Relaxed structures: Li3CrO4

The amount of F in Li3CrO4 was varied, by putting it in place of one O atom (site 2 of 3) in cells of 32 and 16 atoms. In each cell the atoms and the lattice relaxed.

Li3CrO4 (Pmn21), spin-polarized, relaxed in PBEsol (VASP):
{"group": "Pmn2_1", "cell": {"a": 6.262, "b": 5.401, "c": 4.921}, "sites": [["Cr", "2a", 0, 0.1711, 0.4986], ["Li", "2a", 0, 0.8362, 0.9891], ["Li", "4b", 0.2472, 0.6695, 0.49], ["O", "2a", 0, 0.1744, 0.8442], ["O", "2a", 0, 0.8712, 0.3919], ["O", "4b", 0.2245, 0.3199, 0.3905]]}

Li3CrO4 (Pmn21), spin-polarized, relaxed in AM05 (SIESTA):
{"group": "Pmn2_1", "cell": {"a": 6.326, "b": 5.463, "c": 4.965}, "sites": [["Cr", "2a", 0, 0.1713, 0.4991], ["Li", "2a", 0, 0.8377, 0.988], ["Li", "4b", 0.2473, 0.6698, 0.4891], ["O", "2a", 0, 0.1751, 0.8418], ["O", "2a", 0, 0.8746, 0.3937], ["O", "4b", 0.2224, 0.3192, 0.392]]}

F substituting for O (site 2 of 3) in Li3CrO4 (Pmn21), 6.25% F, spin-polarized, relaxed in AM05 (SIESTA):
32
Lattice="0 5.5002 4.9135 0 -5.5011 4.9145 6.3561 -0.0004 4.914" pbc="T T T"
Cr 0.001 0.937 2.456
O 0.005 -4.548 4.154
O 1.712 -1.787 4.399
O 3.178 0.754 4.385
Cr 3.178 -0.934 4.738
Li 0.001 -0.905 4.843
Li 1.615 1.824 4.84
Li 1.602 -3.68 4.854
F 3.178 -0.956 6.646
O 3.178 4.526 6.652
O 0.007 -0.687 6.849
O 6.349 -0.687 6.849
O 1.411 1.741 6.841
O 4.945 1.741 6.841
O 1.407 -3.743 6.854
Li 3.178 -4.596 7.309
Li 1.536 -1.832 7.306
Li 4.82 -1.832 7.306
Li 3.178 0.953 7.321
Li 1.542 3.665 7.321
Li 4.814 3.665 7.321
Cr -0.001 0.936 7.37
O 6.351 0.953 9.067
O 1.776 -1.741 9.298
O 4.58 -1.741 9.298
O 3.178 0.685 9.326
O 4.644 3.713 9.313
Li 4.741 -3.677 9.755
Li 4.754 1.82 9.768
Li 6.355 4.595 9.756
Cr 3.178 -0.939 9.855
O 4.949 1.757 11.767

F substituting for O (site 2 of 3) in Li3CrO4 (Pmn21), 12.5% F, spin-polarized, relaxed in PBEsol (VASP):
16
Lattice="0 0.0019 -4.9063 0 -5.448 0.002 -6.2782 0 0" pbc="T T T"
F -3.139 -0.953 -3.119
O -4.87 -3.711 -2.991
O -1.408 -3.711 -2.991
O 0 -0.698 -2.996
Li -3.139 -4.47 -2.469
Cr 0 -4.524 -2.458
Li -4.796 -1.837 -2.481
Li -1.483 -1.837 -2.481
O 0 -4.512 -0.763
O -3.139 -4.695 -0.53
O -4.588 -1.763 -0.542
O -1.69 -1.763 -0.542
Li -4.694 -3.636 -0.059
Li -1.584 -3.636 -0.059
Cr -3.139 -0.921 -0.118
Li 0 -0.909 -0.066

F substituting for O (site 2 of 3) in Li3CrO4 (Pmn21), 12.5% F, spin-polarized, relaxed in AM05 (SIESTA):
16
Lattice="0 0.0028 -4.9371 0 -5.5152 0.003 -6.3518 0 0" pbc="T T T"
F -3.176 -0.968 -3.147
O -4.942 -3.763 -2.999
O -1.41 -3.763 -2.999
O 0 -0.685 -3.003
Cr 0 -4.577 -2.469
Li -3.176 -4.545 -2.496
Li -4.845 -1.853 -2.506
Li -1.506 -1.853 -2.506
O 0 -4.564 -0.774
O -3.176 -4.768 -0.521
O -4.631 -1.779 -0.531
O -1.721 -1.779 -0.531
Li -4.747 -3.682 -0.065
Li -1.605 -3.682 -0.065
Cr -3.176 -0.933 -0.127
Li 0 -0.913 -0.071
